Relaxed structures: InGaAl2P4

The Al and Ga atoms of InGaAl2P4 were arranged in different patterns on the sites that they share. All patterns used one cell of 16 atoms with 6 of these sites, and the atoms and the lattice relaxed.

InGaAl2P4 (P3m1), P3m1 order with 40% unlike pairs, relaxed in PBEsol (VASP):
{"group": "P3m1", "cell": {"a": 3.922, "c": 12.934}, "sites": [["Al", "1b", "1/3", "2/3", 0.0066], ["Al", "1b", "1/3", "2/3", 0.4918], ["Ga", "1a", 0, 0, 0.2481], ["In", "1a", 0, 0, 0.7465], ["P", "1a", 0, 0, 0.065], ["P", "1a", 0, 0, 0.5502], ["P", "1b", "1/3", "2/3", 0.3078], ["P", "1b", "1/3", "2/3", 0.8241]]}

InGaAl2P4 (P3m1), P3m1 order with 30% unlike pairs, relaxed in PBEsol (VASP):
{"group": "P3m1", "cell": {"a": 3.921, "c": 25.871}, "sites": [["Al", "1a", 0, 0, 0.0033], ["Al", "1a", 0, 0, 0.2458], ["Al", "1a", 0, 0, 0.5032], ["Al", "1b", "1/3", "2/3", 0.6245], ["Ga", "1a", 0, 0, 0.7456], ["Ga", "1b", "1/3", "2/3", 0.124], ["In", "1b", "1/3", "2/3", 0.3732], ["In", "1b", "1/3", "2/3", 0.8733], ["P", "1a", 0, 0, 0.1539], ["P", "1a", 0, 0, 0.412], ["P", "1a", 0, 0, 0.654], ["P", "1a", 0, 0, 0.9121], ["P", "1b", "1/3", "2/3", 0.0325], ["P", "1b", "1/3", "2/3", 0.2751], ["P", "1b", "1/3", "2/3", 0.5326], ["P", "1b", "1/3", "2/3", 0.7751]]}

InGaAl2P4 (P3m1), P3m1 order with 20% unlike pairs, relaxed in PBEsol (VASP):
{"group": "P3m1", "cell": {"a": 3.923, "c": 12.928}, "sites": [["Al", "1a", 0, 0, 0.4918], ["Al", "1b", "1/3", "2/3", 0.2488], ["Ga", "1a", 0, 0, 0.0058], ["In", "1b", "1/3", "2/3", 0.7469], ["P", "1a", 0, 0, 0.3079], ["P", "1a", 0, 0, 0.8238], ["P", "1b", "1/3", "2/3", 0.0648], ["P", "1b", "1/3", "2/3", 0.5504]]}

InGaAl2P4 (P3m1), P3m1 order with 10% unlike pairs, relaxed in PBEsol (VASP):
{"group": "P3m1", "cell": {"a": 3.921, "c": 25.868}, "sites": [["Al", "1a", 0, 0, 0.003], ["Al", "1a", 0, 0, 0.2459], ["Al", "1a", 0, 0, 0.5034], ["Al", "1b", "1/3", "2/3", 0.1243], ["Ga", "1a", 0, 0, 0.7455], ["Ga", "1b", "1/3", "2/3", 0.6243], ["In", "1b", "1/3", "2/3", 0.3734], ["In", "1b", "1/3", "2/3", 0.873], ["P", "1a", 0, 0, 0.154], ["P", "1a", 0, 0, 0.4122], ["P", "1a", 0, 0, 0.6539], ["P", "1a", 0, 0, 0.9118], ["P", "1b", "1/3", "2/3", 0.0324], ["P", "1b", "1/3", "2/3", 0.2752], ["P", "1b", "1/3", "2/3", 0.5327], ["P", "1b", "1/3", "2/3", 0.7749]]}
